Relaxed structures: Ir3Al4

In Ir3Al4, a fraction x of the Ir atoms was replaced by Pt. Every composition used one cell of 7 atoms with 3 of these sites, and the atoms and the lattice relaxed.

Ir3Al4 (C2/m), relaxed in PBE:
{"group": "C2/m", "cell": {"a": 12.045, "b": 4.124, "c": 5.061, "beta": 104.26}, "sites": [["Al", "4i", 0.0887, 0.5, 0.2523], ["Al", "4i", 0.1754, 0, 0.8043], ["Ir", "2a", 0, 0, 0], ["Ir", "4i", 0.2177, 0, 0.3205]]}
